Relaxed structures: W2Mo2SeTe7

In W2Mo2SeTe7, every Mo atom was replaced by V, Nb, Sn or Re. Each began in the structure of W2Mo2SeTe7, and the atoms and the lattice relaxed within its symmetry.

W2Mo2SeTe7 (Pm), relaxed in rev-vdW-DF2 (VASP):
{"group": "Pm", "cell": {"a": 6.296, "b": 3.461, "c": 14.033, "beta": 94.45}, "sites": [["Mo", "1a", 0.6543, 0, 0.487], ["Mo", "1b", 0.8405, 0.5, 0.9952], ["Se", "1b", 0.535, 0.5, 0.3618], ["Te", "1a", 0.0319, 0, 0.388], ["Te", "1a", 0.4247, 0, 0.6444], ["Te", "1a", 0.6106, 0, 0.1094], ["Te", "1a", 0.9179, 0, 0.853], ["Te", "1b", 0.1253, 0.5, 0.1521], ["Te", "1b", 0.4305, 0.5, 0.8975], ["Te", "1b", 0.9264, 0.5, 0.5996], ["W", "1a", 0.2012, 0, 0.0101], ["W", "1b", 0.3019, 0.5, 0.5018]]}

W2V2SeTe7 (Pm), held on the lattice of W2Mo2SeTe7, relaxed in rev-vdW-DF2 (VASP):
{"group": "Pm", "cell": {"a": 6.296, "b": 3.461, "c": 14.039, "beta": 94.67}, "sites": [["Se", "1b", 0.5384, 0.5, 0.3649], ["Te", "1a", 0.0232, 0, 0.3893], ["Te", "1a", 0.4211, 0, 0.6416], ["Te", "1a", 0.6199, 0, 0.1052], ["Te", "1a", 0.9189, 0, 0.8571], ["Te", "1b", 0.1281, 0.5, 0.1529], ["Te", "1b", 0.4392, 0.5, 0.9018], ["Te", "1b", 0.9143, 0.5, 0.5927], ["V", "1a", 0.6466, 0, 0.4858], ["V", "1b", 0.8476, 0.5, 0.9977], ["W", "1a", 0.2053, 0, 0.0114], ["W", "1b", 0.2973, 0.5, 0.4996]]}
